Relaxed structures: ZrMoCS

Biaxial strain was applied to ZrMoCS in the (0001) plane. Positive strain is tensile. Indices refer to the conventional cell of the ordered crystal (P-6m2). The atoms and the rest of the lattice relaxed, so that the only stress is the imposed one.

ZrMoCS (P-6m2), relaxed in PBEsol (VASP):
{"group": "P-6m2", "cell": {"a": 3.348, "c": 22.9}, "sites": [["C", "2g", 0, 0, 0.133], ["C", "2g", 0, 0, 0.3823], ["Mo", "2h", "1/3", "2/3", 0.4244], ["Mo", "2i", "2/3", "1/3", 0.3421], ["S", "1e", "2/3", "1/3", 0], ["S", "1f", "2/3", "1/3", 0.5], ["S", "2h", "1/3", "2/3", 0.2657], ["Zr", "2h", "1/3", "2/3", 0.0794], ["Zr", "2i", "2/3", "1/3", 0.1876]]}

ZrMoCS (P-6m2), -0.5% biaxial strain in the (0001) plane, relaxed in PBEsol (VASP):
{"group": "P-6m2", "cell": {"a": 3.331, "c": 22.994}, "sites": [["C", "2g", 0, 0, 0.1329], ["C", "2g", 0, 0, 0.3822], ["Mo", "2h", "1/3", "2/3", 0.4244], ["Mo", "2i", "2/3", "1/3", 0.3417], ["S", "1e", "2/3", "1/3", 0], ["S", "1f", "2/3", "1/3", 0.5], ["S", "2h", "1/3", "2/3", 0.2655], ["Zr", "2h", "1/3", "2/3", 0.0792], ["Zr", "2i", "2/3", "1/3", 0.1875]]}

ZrMoCS (P-6m2), +0.5% biaxial strain in the (0001) plane, relaxed in PBEsol (VASP):
{"group": "P-6m2", "cell": {"a": 3.365, "c": 22.806}, "sites": [["C", "2g", 0, 0, 0.1331], ["C", "2g", 0, 0, 0.3824], ["Mo", "2h", "1/3", "2/3", 0.4244], ["Mo", "2i", "2/3", "1/3", 0.3424], ["S", "1e", "2/3", "1/3", 0], ["S", "1f", "2/3", "1/3", 0.5], ["S", "2h", "1/3", "2/3", 0.2659], ["Zr", "2h", "1/3", "2/3", 0.0795], ["Zr", "2i", "2/3", "1/3", 0.1877]]}

ZrMoCS (P-6m2), +1% biaxial strain in the (0001) plane, relaxed in PBEsol (VASP):
{"group": "P-6m2", "cell": {"a": 3.381, "c": 22.71}, "sites": [["C", "2g", 0, 0, 0.1332], ["C", "2g", 0, 0, 0.3824], ["Mo", "2h", "1/3", "2/3", 0.4246], ["Mo", "2i", "2/3", "1/3", 0.3428], ["S", "1e", "2/3", "1/3", 0], ["S", "1f", "2/3", "1/3", 0.5], ["S", "2h", "1/3", "2/3", 0.2661], ["Zr", "2h", "1/3", "2/3", 0.0796], ["Zr", "2i", "2/3", "1/3", 0.1878]]}

ZrMoCS (P-6m2), +1% biaxial strain in the (0001) plane, other dimensions held, relaxed in PBEsol (VASP):
{"group": "P-6m2", "cell": {"a": 3.381, "c": 22.902}, "sites": [["C", "2g", 0, 0, 0.1331], ["C", "2g", 0, 0, 0.3825], ["Mo", "2h", "1/3", "2/3", 0.4238], ["Mo", "2i", "2/3", "1/3", 0.3426], ["S", "1e", "2/3", "1/3", 0], ["S", "1f", "2/3", "1/3", 0.5], ["S", "2h", "1/3", "2/3", 0.2658], ["Zr", "2h", "1/3", "2/3", 0.0796], ["Zr", "2i", "2/3", "1/3", 0.1875]]}
